Relaxed structures: In3GaPSb3

A uniaxial stress strained In3GaPSb3 along [001]. Positive strain is tensile. Indices refer to the conventional cell of the ordered crystal (Pmm2). On the tetragonal axes of the simpler crystal in which Ga and In aren't told apart, [001] is of the type <001>. The atoms and the rest of the lattice relaxed, so that the only stress is the imposed one.

In3GaPSb3 (Pmm2), relaxed in PBE (VASP):
{"group": "Pmm2", "cell": {"a": 4.488, "b": 4.519, "c": 12.708}, "sites": [["Ga", "1a", 0, 0, 0.4825], ["In", "1a", 0, 0, 0.0069], ["In", "1d", 0.5, 0.5, 0.2773], ["In", "1d", 0.5, 0.5, 0.7358], ["P", "1c", 0.5, 0, 0.3869], ["Sb", "1b", 0, 0.5, 0.1409], ["Sb", "1b", 0, 0.5, 0.5994], ["Sb", "1c", 0.5, 0, 0.8703]]}

In3GaPSb3 (Pmm2), relaxed in r2SCAN+rVV10 (VASP):
{"group": "Pmm2", "cell": {"a": 4.421, "b": 4.441, "c": 12.503}, "sites": [["Ga", "1a", 0, 0, 0.4824], ["In", "1a", 0, 0, 0.0067], ["In", "1d", 0.5, 0.5, 0.2774], ["In", "1d", 0.5, 0.5, 0.7353], ["P", "1c", 0.5, 0, 0.3876], ["Sb", "1b", 0, 0.5, 0.1412], ["Sb", "1b", 0, 0.5, 0.5991], ["Sb", "1c", 0.5, 0, 0.8703]]}

In3GaPSb3 (Pmm2), +1.2% uniaxial strain along [001], relaxed in PBE (VASP):
{"group": "Pmm2", "cell": {"a": 4.47, "b": 4.501, "c": 12.86}, "sites": [["Ga", "1a", 0, 0, 0.4827], ["In", "1a", 0, 0, 0.0068], ["In", "1d", 0.5, 0.5, 0.2769], ["In", "1d", 0.5, 0.5, 0.736], ["P", "1c", 0.5, 0, 0.3867], ["Sb", "1b", 0, 0.5, 0.1407], ["Sb", "1b", 0, 0.5, 0.5997], ["Sb", "1c", 0.5, 0, 0.8704]]}

In3GaPSb3 (Pmm2), +1.2% uniaxial strain along [001], relaxed in r2SCAN+rVV10 (VASP):
{"group": "Pmm2", "cell": {"a": 4.4, "b": 4.43, "c": 12.652}, "sites": [["Ga", "1a", 0, 0, 0.4825], ["In", "1a", 0, 0, 0.0068], ["In", "1d", 0.5, 0.5, 0.2773], ["In", "1d", 0.5, 0.5, 0.7357], ["P", "1c", 0.5, 0, 0.3873], ["Sb", "1b", 0, 0.5, 0.1409], ["Sb", "1b", 0, 0.5, 0.5992], ["Sb", "1c", 0.5, 0, 0.8703]]}

In3GaPSb3 (Pmm2), +2.4% uniaxial strain along [001], relaxed in PBE (VASP):
{"group": "Pmm2", "cell": {"a": 4.452, "b": 4.484, "c": 13.012}, "sites": [["Ga", "1a", 0, 0, 0.4829], ["In", "1a", 0, 0, 0.0067], ["In", "1d", 0.5, 0.5, 0.2766], ["In", "1d", 0.5, 0.5, 0.7362], ["P", "1c", 0.5, 0, 0.3866], ["Sb", "1b", 0, 0.5, 0.1405], ["Sb", "1b", 0, 0.5, 0.6], ["Sb", "1c", 0.5, 0, 0.8704]]}

In3GaPSb3 (Pmm2), +2.4% uniaxial strain along [001], relaxed in r2SCAN+rVV10 (VASP):
{"group": "Pmm2", "cell": {"a": 4.381, "b": 4.415, "c": 12.802}, "sites": [["Ga", "1a", 0, 0, 0.4827], ["In", "1a", 0, 0, 0.0068], ["In", "1d", 0.5, 0.5, 0.2771], ["In", "1d", 0.5, 0.5, 0.7359], ["P", "1c", 0.5, 0, 0.3871], ["Sb", "1b", 0, 0.5, 0.1407], ["Sb", "1b", 0, 0.5, 0.5994], ["Sb", "1c", 0.5, 0, 0.8703]]}

In3GaPSb3 (Pmm2), +3.6% uniaxial strain along [001], relaxed in PBE (VASP):
{"group": "Pmm2", "cell": {"a": 4.435, "b": 4.468, "c": 13.165}, "sites": [["Ga", "1a", 0, 0, 0.483], ["In", "1a", 0, 0, 0.0067], ["In", "1d", 0.5, 0.5, 0.2764], ["In", "1d", 0.5, 0.5, 0.7364], ["P", "1c", 0.5, 0, 0.3865], ["Sb", "1b", 0, 0.5, 0.1403], ["Sb", "1b", 0, 0.5, 0.6002], ["Sb", "1c", 0.5, 0, 0.8705]]}

In3GaPSb3 (Pmm2), +3.6% uniaxial strain along [001], relaxed in r2SCAN+rVV10 (VASP):
{"group": "Pmm2", "cell": {"a": 4.363, "b": 4.398, "c": 12.952}, "sites": [["Ga", "1a", 0, 0, 0.4829], ["In", "1a", 0, 0, 0.0067], ["In", "1d", 0.5, 0.5, 0.2767], ["In", "1d", 0.5, 0.5, 0.7362], ["P", "1c", 0.5, 0, 0.3869], ["Sb", "1b", 0, 0.5, 0.1405], ["Sb", "1b", 0, 0.5, 0.5997], ["Sb", "1c", 0.5, 0, 0.8703]]}

In3GaPSb3 (Pmm2), +3.6% uniaxial strain along [001], other dimensions held, relaxed in PBE (VASP):
{"group": "Pmm2", "cell": {"a": 4.488, "b": 4.519, "c": 13.165}, "sites": [["Ga", "1a", 0, 0, 0.4832], ["In", "1a", 0, 0, 0.0067], ["In", "1d", 0.5, 0.5, 0.2762], ["In", "1d", 0.5, 0.5, 0.7364], ["P", "1c", 0.5, 0, 0.3863], ["Sb", "1b", 0, 0.5, 0.1403], ["Sb", "1b", 0, 0.5, 0.6004], ["Sb", "1c", 0.5, 0, 0.8705]]}

In3GaPSb3 (Pmm2), +3.6% uniaxial strain along [001], other dimensions held, relaxed in r2SCAN+rVV10 (VASP):
{"group": "Pmm2", "cell": {"a": 4.421, "b": 4.441, "c": 12.952}, "sites": [["Ga", "1a", 0, 0, 0.4831], ["In", "1a", 0, 0, 0.0065], ["In", "1d", 0.5, 0.5, 0.2765], ["In", "1d", 0.5, 0.5, 0.736], ["P", "1c", 0.5, 0, 0.3869], ["Sb", "1b", 0, 0.5, 0.1405], ["Sb", "1b", 0, 0.5, 0.6], ["Sb", "1c", 0.5, 0, 0.8704]]}
